Relaxed structures: LaTl2P2S7

One point defect at a time was put into LaTl2P2S7: P vacancy (next to 4 S); Cu interstitial. The perfect cell has 24 atoms. Its lattice was held, and the atoms relaxed.

A neutral P vacancy (next to 4 S) in LaTl2P2S7 (C2/m), 24-atom cell, spin-polarized, relaxed in r2SCAN:
23
Lattice="0 6.6872 0 -3.0535 0 9.1763 10.4117 -3.3436 -0.1105" pbc="T T T"
S 2.201 4.638 0.266
S 2.29 1.604 0.586
S 3.621 0.047 0.718
S 5.755 3.231 0.823
La 6.749 0.333 1.385
S -0.425 3.473 2.408
Tl -0.701 0.151 2.531
Tl 2.671 3.566 2.85
S 6.929 -1.573 3.63
S 6.972 1.707 3.993
P -0.525 3.343 4.417
P 7.707 -0.046 4.718
S 0.252 1.632 5.172
S 0.224 4.94 5.41
Tl 4.609 -0.015 6.406
S 7.634 -0.23 6.719
S 3.461 3.466 6.716
Tl -2.277 6.263 7.203
La 0.716 3.102 7.72
S 1.784 0.088 8.245
P 4.206 3.424 8.595
S 5.475 1.83 8.827
S 5.306 -1.596 8.993

A neutral P vacancy (next to 4 S) in LaTl2P2S7 (C2/m), 24-atom cell, spin-polarized, relaxed in PBEsol:
23
Lattice="0 6.5505 0 -3.0032 0 9.0715 10.1801 -3.2753 -0.1293" pbc="T T T"
S 2.226 4.581 0.414
S 3.386 -0.043 0.633
S 2.222 1.847 0.626
S 5.602 3.158 0.813
La 6.515 0.259 1.353
Tl -0.519 0.292 2.341
S -0.482 3.523 2.321
Tl 2.64 3.429 3.033
S 6.853 -1.694 3.526
S 6.635 1.571 4.002
P -0.515 3.342 4.332
P 7.516 -0.143 4.66
S 0.391 1.657 5.018
S 0.172 4.948 5.368
Tl 4.477 0.023 6.369
S 3.38 3.369 6.592
S 7.537 -0.355 6.673
Tl -2.289 6.074 7.017
La 0.677 3.043 7.604
S 1.666 0.093 8.083
P 4.108 3.333 8.486
S 5.359 1.728 8.734
S 5.208 -1.544 8.884

A neutral Cu interstitial in LaTl2P2S7 (C2/m), 24-atom cell, relaxed in r2SCAN:
25
Lattice="0 6.6872 0 -3.0535 0 9.1763 10.4117 -3.3436 -0.1105" pbc="T T T"
S 1.765 1.659 0.236
S 1.855 5.016 0.202
P 2.942 0.015 0.54
S 5.568 3.477 0.89
La 6.355 -0.268 1.348
Cu 8.769 1.504 1.986
Tl -0.33 0.522 2.38
S 3.657 0.026 2.47
S 0.011 3.458 2.624
Tl 3.11 3.522 2.948
S 7.136 1.596 3.557
S 7.168 -1.751 3.755
P 7.765 -0.038 4.649
P -0.42 3.385 4.615
S 0.219 1.668 5.447
S 0.162 5.04 5.594
Tl 4.306 -0.179 6.362
S 7.391 0.052 6.605
S 3.39 3.267 6.766
Tl 7.766 3.321 6.756
La 0.642 3.262 7.859
S 1.451 0.145 8.342
P 4.124 3.319 8.683
S 5.324 -1.696 8.98
S 5.182 1.499 9.023

A neutral Cu interstitial in LaTl2P2S7 (C2/m), 24-atom cell, relaxed in PBEsol:
25
Lattice="0 6.5505 0 -3.0032 0 9.0715 10.1801 -3.2753 -0.1293" pbc="T T T"
S 1.672 1.674 0.246
S 1.74 4.837 0.171
P 2.826 -0.014 0.543
S 5.459 3.379 0.901
La 6.181 -0.221 1.336
Cu 8.554 1.532 1.971
Tl -0.367 0.579 2.342
S 3.534 -0.032 2.484
S 0.027 3.418 2.55
Tl 3.023 3.356 2.819
S 6.936 1.612 3.521
S 6.998 -1.747 3.674
P 7.589 -0.039 4.587
P -0.383 3.334 4.553
S 0.275 1.6 5.352
S 0.195 4.988 5.544
Tl 4.207 -0.181 6.321
S 7.276 0.02 6.563
Tl 7.675 3.219 6.624
S 3.292 3.218 6.664
La 0.583 3.174 7.766
S 1.375 0.128 8.213
P 4.033 3.266 8.571
S 5.194 -1.575 8.865
S 5.073 1.443 8.894
